Relaxed structures: LaRhCuZn

One point defect at a time was put into LaRhCuZn: Cu vacancy; Rh-on-La antisite. The perfect cell has 32 atoms. Its lattice was held, and the atoms relaxed.

A neutral Cu vacancy in LaRhCuZn (R3m), 32-atom cell, relaxed in r2SCAN:
{"group": "R3m", "cell": {"a": 8.6, "c": 29.32}, "sites": [["Cu", "3a", 0, 0, 0.5984], ["Cu", "9b", 0.0021, 0.5011, 0.5988], ["Cu", "9b", 0.0041, 0.5021, 0.0986], ["La", "3a", 0, 0, 0.0079], ["La", "3a", 0, 0, 0.4996], ["La", "9b", 0.0011, 0.5006, 0.9997], ["La", "9b", 0.0034, 0.5017, 0.4999], ["Rh", "3a", 0, 0, 0.3922], ["Rh", "3a", 0, 0, 0.8982], ["Rh", "9b", 0.0009, 0.5004, 0.897], ["Rh", "9b", 0.0031, 0.5016, 0.3995], ["Zn", "3a", 0, 0, 0.2469], ["Zn", "3a", 0, 0, 0.7488], ["Zn", "9b", 0.0002, 0.5001, 0.2467], ["Zn", "9b", 0.1667, 0.3334, 0.0795]]}

A neutral Cu vacancy in LaRhCuZn (R3m), 32-atom cell, relaxed in PBEsol:
{"group": "R3m", "cell": {"a": 8.53, "c": 28.845}, "sites": [["Cu", "3a", 0, 0, 0.9013], ["Cu", "9b", 0.1677, 0.3354, 0.2338], ["Cu", "9b", 0.1686, 0.3372, 0.7341], ["La", "3a", 0, 0, 0.0008], ["La", "3a", 0, 0, 0.4933], ["La", "9b", 0.0001, 0.5001, 0.5004], ["La", "9b", 0.1677, 0.3354, 0.3336], ["Rh", "3a", 0, 0, 0.1076], ["Rh", "3a", 0, 0, 0.6026], ["Rh", "9b", 0.1673, 0.3346, 0.9374], ["Rh", "9b", 0.1685, 0.337, 0.4352], ["Zn", "3a", 0, 0, 0.2516], ["Zn", "3a", 0, 0, 0.7497], ["Zn", "9b", 0.1668, 0.3336, 0.586], ["Zn", "9b", 0.1673, 0.3347, 0.0868]]}

A neutral Rh-on-La antisite in LaRhCuZn (R3m), 32-atom cell, relaxed in r2SCAN:
{"group": "R3m", "cell": {"a": 8.6, "c": 29.32}, "sites": [["Cu", "3a", 0, 0, 0.0568], ["Cu", "3a", 0, 0, 0.6015], ["Cu", "9b", 0.0056, 0.5028, 0.1008], ["Cu", "9b", 0.0112, 0.5056, 0.6023], ["La", "3a", 0, 0, 0.5032], ["La", "9b", 0.1691, 0.3383, 0.8344], ["La", "9b", 0.1693, 0.3386, 0.3358], ["Rh", "3a", 0, 0, 0.3959], ["Rh", "3a", 0, 0, 0.8798], ["Rh", "3a", 0, 0, 0.9704], ["Rh", "9b", 0.0085, 0.5042, 0.4029], ["Rh", "9b", 0.1672, 0.3344, 0.2366], ["Zn", "3a", 0, 0, 0.2521], ["Zn", "3a", 0, 0, 0.7626], ["Zn", "9b", 0.002, 0.501, 0.7449], ["Zn", "9b", 0.1728, 0.3455, 0.5848]]}

A neutral Rh-on-La antisite in LaRhCuZn (R3m), 32-atom cell, relaxed in PBEsol:
{"group": "R3m", "cell": {"a": 8.53, "c": 28.845}, "sites": [["Cu", "3a", 0, 0, 0.3992], ["Cu", "3a", 0, 0, 0.9397], ["Cu", "9b", 0.1696, 0.3392, 0.2316], ["Cu", "9b", 0.1719, 0.3438, 0.7301], ["La", "3a", 0, 0, 0.4979], ["La", "9b", 0.0079, 0.504, 0.9979], ["La", "9b", 0.0116, 0.5058, 0.499], ["Rh", "3a", 0, 0, 0.028], ["Rh", "3a", 0, 0, 0.1212], ["Rh", "3a", 0, 0, 0.6038], ["Rh", "9b", 0.0003, 0.5001, 0.0983], ["Rh", "9b", 0.1742, 0.3485, 0.9327], ["Zn", "3a", 0, 0, 0.2314], ["Zn", "3a", 0, 0, 0.746], ["Zn", "9b", 0.0131, 0.5066, 0.7486], ["Zn", "9b", 0.1684, 0.3369, 0.5893]]}
